Relaxed structures: CsAuHgTe2

In CsAuHgTe2, every Hg atom was replaced by Mg, Ca, Mn or Cd. Each began in the structure of CsAuHgTe2, and the atoms and the lattice relaxed within its symmetry.

CsAuHgTe2 (Cmme), relaxed in r2SCAN+rVV10:
{"group": "Cmme", "cell": {"a": 6.973, "b": 14.617, "c": 7.08}, "sites": [["Au", "4d", 0, 0, 0.5], ["Cs", "4g", 0, 0.25, 0.7344], ["Hg", "4a", 0.25, 0, 0], ["Te", "8m", 0, 0.1141, 0.223]]}

CsAuMgTe2 (Cmme), relaxed in r2SCAN+rVV10:
{"group": "Cmme", "cell": {"a": 6.814, "b": 15.252, "c": 6.728}, "sites": [["Au", "4d", 0, 0, 0.5], ["Cs", "4g", 0, 0.25, 0.2816], ["Mg", "4a", 0.25, 0, 0], ["Te", "8m", 0, 0.1134, 0.7867]]}

CsAuCaTe2 (Cmme), unstable to distortion according to a learned potential, relaxed in PBEsol:
{"group": "Cmme", "cell": {"a": 7.567, "b": 16.752, "c": 5.99}, "sites": [["Au", "4d", 0, 0, 0.5], ["Ca", "4a", 0.25, 0, 0], ["Cs", "4g", 0, 0.25, 0.2699], ["Te", "8m", 0, 0.1197, 0.773]]}

CsAuCaTe2 (Cmme), unstable to distortion according to a learned potential, relaxed in r2SCAN:
{"group": "Cmme", "cell": {"a": 7.737, "b": 17.055, "c": 6.106}, "sites": [["Au", "4d", 0, 0, 0.5], ["Ca", "4a", 0.25, 0, 0], ["Cs", "4g", 0, 0.25, 0.2715], ["Te", "8m", 0, 0.1168, 0.774]]}

CsAuCaTe2 (Cmme), unstable to distortion according to a learned potential, relaxed in r2SCAN+rVV10:
{"group": "Cmme", "cell": {"a": 7.514, "b": 16.812, "c": 6.084}, "sites": [["Au", "4d", 0, 0, 0.5], ["Ca", "4a", 0.25, 0, 0], ["Cs", "4g", 0, 0.25, 0.2691], ["Te", "8m", 0, 0.1195, 0.7709]]}

CsAuMnTe2 (Cmme), spin-polarized, not the ground state, relaxed in PBEsol:
{"group": "Cmme", "cell": {"a": 6.566, "b": 14.877, "c": 6.765}, "sites": [["Au", "4d", 0, 0, 0.5], ["Cs", "4g", 0, 0.25, 0.7207], ["Mn", "4a", 0.25, 0, 0], ["Te", "8m", 0, 0.112, 0.2083]]}

CsAuMnTe2 (Cmme), spin-polarized, not the ground state, relaxed in r2SCAN:
{"group": "Cmme", "cell": {"a": 6.802, "b": 15.193, "c": 6.89}, "sites": [["Au", "4d", 0, 0, 0.5], ["Cs", "4g", 0, 0.25, 0.7215], ["Mn", "4a", 0.25, 0, 0], ["Te", "8m", 0, 0.1091, 0.21]]}

CsAuMnTe2 (Cmme), spin-polarized, not the ground state, relaxed in r2SCAN+rVV10:
{"group": "Cmme", "cell": {"a": 6.676, "b": 15.073, "c": 6.768}, "sites": [["Au", "4d", 0, 0, 0.5], ["Cs", "4g", 0, 0.25, 0.7183], ["Mn", "4a", 0.25, 0, 0], ["Te", "8m", 0, 0.1122, 0.2102]]}

CsAuCdTe2 (Cmme), relaxed in PBEsol:
{"group": "Cmme", "cell": {"a": 6.859, "b": 14.693, "c": 7.005}, "sites": [["Au", "4d", 0, 0, 0.5], ["Cd", "4a", 0.25, 0, 0], ["Cs", "4g", 0, 0.25, 0.7311], ["Te", "8m", 0, 0.1142, 0.2212]]}

CsAuCdTe2 (Cmme), relaxed in r2SCAN:
{"group": "Cmme", "cell": {"a": 7.043, "b": 15.108, "c": 7.027}, "sites": [["Au", "4d", 0, 0, 0.5], ["Cd", "4a", 0.25, 0, 0], ["Cs", "4g", 0, 0.25, 0.2716], ["Te", "8m", 0, 0.1113, 0.7802]]}

CsAuCdTe2 (Cmme), relaxed in r2SCAN+rVV10:
{"group": "Cmme", "cell": {"a": 6.879, "b": 14.987, "c": 6.92}, "sites": [["Au", "4d", 0, 0, 0.5], ["Cd", "4a", 0.25, 0, 0], ["Cs", "4g", 0, 0.25, 0.7278], ["Te", "8m", 0, 0.1146, 0.2211]]}

CsAuMnTe2 (Cmme), held on the lattice of CsAuHgTe2, spin-polarized, relaxed in HSE06:
{"group": "Cmme", "cell": {"a": 7.34, "b": 14.743, "c": 7.201}, "sites": [["Au", "4d", 0, 0, 0.5], ["Cs", "4g", 0, 0.25, 0.2733], ["Mn", "4a", 0.25, 0, 0], ["Te", "8m", 0, 0.1036, 0.7921]]}

CsAuMnTe2 (Cmme), held on the lattice of CsAuHgTe2, spin-polarized, relaxed in PBEsol:
{"group": "Cmme", "cell": {"a": 7.011, "b": 14.277, "c": 7.175}, "sites": [["Au", "4d", 0, 0, 0.5], ["Cs", "4g", 0, 0.25, 0.7268], ["Mn", "4a", 0.25, 0, 0], ["Te", "8m", 0, 0.1053, 0.2065]]}

CsAuMnTe2 (Cmme), held on the lattice of CsAuHgTe2, spin-polarized, relaxed in r2SCAN:
{"group": "Cmme", "cell": {"a": 7.19, "b": 14.711, "c": 7.181}, "sites": [["Au", "4d", 0, 0, 0.5], ["Cs", "4g", 0, 0.25, 0.2775], ["Mn", "4a", 0.25, 0, 0], ["Te", "8m", 0, 0.1045, 0.7921]]}

CsAuMnTe2 (Cmme), held on the lattice of CsAuHgTe2, spin-polarized, relaxed in r2SCAN+rVV10:
{"group": "Cmme", "cell": {"a": 6.973, "b": 14.618, "c": 7.08}, "sites": [["Au", "4d", 0, 0, 0.5], ["Cs", "4g", 0, 0.25, 0.72], ["Mn", "4a", 0.25, 0, 0], ["Te", "8m", 0, 0.1082, 0.2094]]}
